Relaxed structures: Ir2Au2Ga3Al3

A uniaxial stress strained Ir2Au2Ga3Al3 along [001]. Positive strain is tensile. Indices refer to the conventional cell of the ordered crystal (Pm). The atoms and the rest of the lattice relaxed, so that the only stress is the imposed one.

Ir2Au2Ga3Al3 (Pm), -1.6% uniaxial strain along [001], relaxed in LDA (VASP):
{"group": "Pm", "cell": {"a": 5.197, "b": 4.255, "c": 7.235, "beta": 91.02}, "sites": [["Al", "1a", 0.3362, 0, 0.19], ["Al", "1a", 0.9952, 0, 0.4998], ["Al", "1b", 0.6371, 0.5, 0.3442], ["Au", "1a", 0.182, 0, 0.8395], ["Au", "1a", 0.811, 0, 0.1674], ["Ga", "1a", 0.6583, 0, 0.8119], ["Ga", "1b", 0.0066, 0.5, 0.0005], ["Ga", "1b", 0.3668, 0.5, 0.6504], ["Ir", "1b", 0.1517, 0.5, 0.3295], ["Ir", "1b", 0.8552, 0.5, 0.6668]]}

Ir2Au2Ga3Al3 (Pm), -0.8% uniaxial strain along [001], relaxed in LDA (VASP):
{"group": "Pm", "cell": {"a": 5.187, "b": 4.242, "c": 7.294, "beta": 91.24}, "sites": [["Al", "1a", 0.335, 0, 0.1893], ["Al", "1a", 0.9956, 0, 0.4998], ["Al", "1b", 0.6368, 0.5, 0.3453], ["Au", "1a", 0.1826, 0, 0.8396], ["Au", "1a", 0.8103, 0, 0.1679], ["Ga", "1a", 0.6594, 0, 0.8125], ["Ga", "1b", 0.0064, 0.5, 0.0006], ["Ga", "1b", 0.367, 0.5, 0.649], ["Ir", "1b", 0.1505, 0.5, 0.3293], ["Ir", "1b", 0.8564, 0.5, 0.6667]]}

Ir2Au2Ga3Al3 (Pm), +0.8% uniaxial strain along [001], relaxed in LDA (VASP):
{"group": "Pm", "cell": {"a": 5.17, "b": 4.216, "c": 7.411, "beta": 91.67}, "sites": [["Al", "1a", 0.3328, 0, 0.1879], ["Al", "1a", 0.9964, 0, 0.4997], ["Al", "1b", 0.6363, 0.5, 0.3474], ["Au", "1a", 0.1837, 0, 0.84], ["Au", "1a", 0.8088, 0, 0.1689], ["Ga", "1a", 0.6613, 0, 0.8136], ["Ga", "1b", 0.0062, 0.5, 0.0008], ["Ga", "1b", 0.3674, 0.5, 0.6463], ["Ir", "1b", 0.1487, 0.5, 0.3291], ["Ir", "1b", 0.8584, 0.5, 0.6663]]}

Ir2Au2Ga3Al3 (Pm), +1.6% uniaxial strain along [001], relaxed in LDA (VASP):
{"group": "Pm", "cell": {"a": 5.163, "b": 4.202, "c": 7.47, "beta": 91.89}, "sites": [["Al", "1a", 0.3318, 0, 0.1873], ["Al", "1a", 0.9967, 0, 0.4997], ["Al", "1b", 0.6361, 0.5, 0.3483], ["Au", "1a", 0.1843, 0, 0.8402], ["Au", "1a", 0.808, 0, 0.1694], ["Ga", "1a", 0.6621, 0, 0.8141], ["Ga", "1b", 0.0061, 0.5, 0.0009], ["Ga", "1b", 0.3675, 0.5, 0.645], ["Ir", "1b", 0.148, 0.5, 0.3291], ["Ir", "1b", 0.8592, 0.5, 0.666]]}

Ir2Au2Ga3Al3 (Pm), +1.6% uniaxial strain along [001], other dimensions held, relaxed in LDA (VASP):
{"group": "Pm", "cell": {"a": 5.179, "b": 4.229, "c": 7.47, "beta": 91.47}, "sites": [["Al", "1a", 0.3324, 0, 0.1876], ["Al", "1a", 0.9962, 0, 0.4998], ["Al", "1b", 0.6367, 0.5, 0.348], ["Au", "1a", 0.1834, 0, 0.8399], ["Au", "1a", 0.809, 0, 0.1699], ["Ga", "1a", 0.6617, 0, 0.8141], ["Ga", "1b", 0.0069, 0.5, 0.0008], ["Ga", "1b", 0.3667, 0.5, 0.645], ["Ir", "1b", 0.1485, 0.5, 0.3287], ["Ir", "1b", 0.8586, 0.5, 0.6662]]}
